K2ZnC2O6 (R-3m)

This crystal was built from K2CaC2O6 (R-3m) by replacing Ca by Zn.

PBEsol: plane-wave DFT (GPAW), gave the structure
HSE06: hybrid DFT (Quantum ESPRESSO), at the PBEsol geometry
LDA+U: plane-wave DFT (VASP; U = 7.5 eV on Zn d), relaxed for itself
MACE-MPA-0: machine-learned potential, relaxed for itself

Computing times, on virtual CPUs of a shared Intel Xeon server
Method | k-points | One run
PBEsol (GPAW) | 5×5×5 | not given
LDA+U (VASP) | 5×5×5 | not given
r2SCAN (Quantum ESPRESSO) | 5×5×5 | 6.2 min on 6 CPUs
HSE06 (Quantum ESPRESSO) | 3×3×3 | 17 min on 8 CPUs
MACE-MPA-0 | n/a | under 1 s on 1 CPU
One run is the wall time to compute the 11-atom cell from scratch, at fixed geometry with those k-points, plus any analysis of its bands, orbitals and charges, which differs between methods.

The formation energy's elemental references include diamond-cubic C.

The crystal is trigonal (R-3m). Its primitive cell in fractional coordinates:
a, b, c = 5.141, 5.141, 6.471 Å; α, β, γ = 113.41°, 113.41°, 60°
C 0.4047 0.4047 0.2142
C 0.5953 0.5953 0.7858
O 0.7385 0.7385 0.7793
O 0.7385 0.3023 0.7793
O 0.3023 0.7385 0.7793
O 0.6977 0.2615 0.2207
O 0.2615 0.6977 0.2207
O 0.2615 0.2615 0.2207
K 0.7896 0.7896 0.3689
K 0.2104 0.2104 0.6311
Zn 0 0 0

Zn has 6 O at 2.10 Å.

Property | Method and value
Band gap (eV) | PBEsol gives 2.92, HSE06 gives 4.90, LDA+U gives 3.25
Formation energy (eV/atom) | PBEsol gives −1.661, MACE-MPA-0 gives −1.754
Volume per atom (Å³) | PBEsol gives 11.96, LDA+U gives 10.94, MACE-MPA-0 gives 13.16
Harmonic-mean electron mass (m_e) | PBEsol gives 0.650, LDA+U gives 0.778
Highest TO phonon at Γ (cm⁻¹) | MACE-MPA-0 gives 1329

In PBEsol the gap is direct; the valence edge is mainly O p; the conduction edge is mainly Zn s and C p.

At 0 K, PBEsol finds it unstable against strain.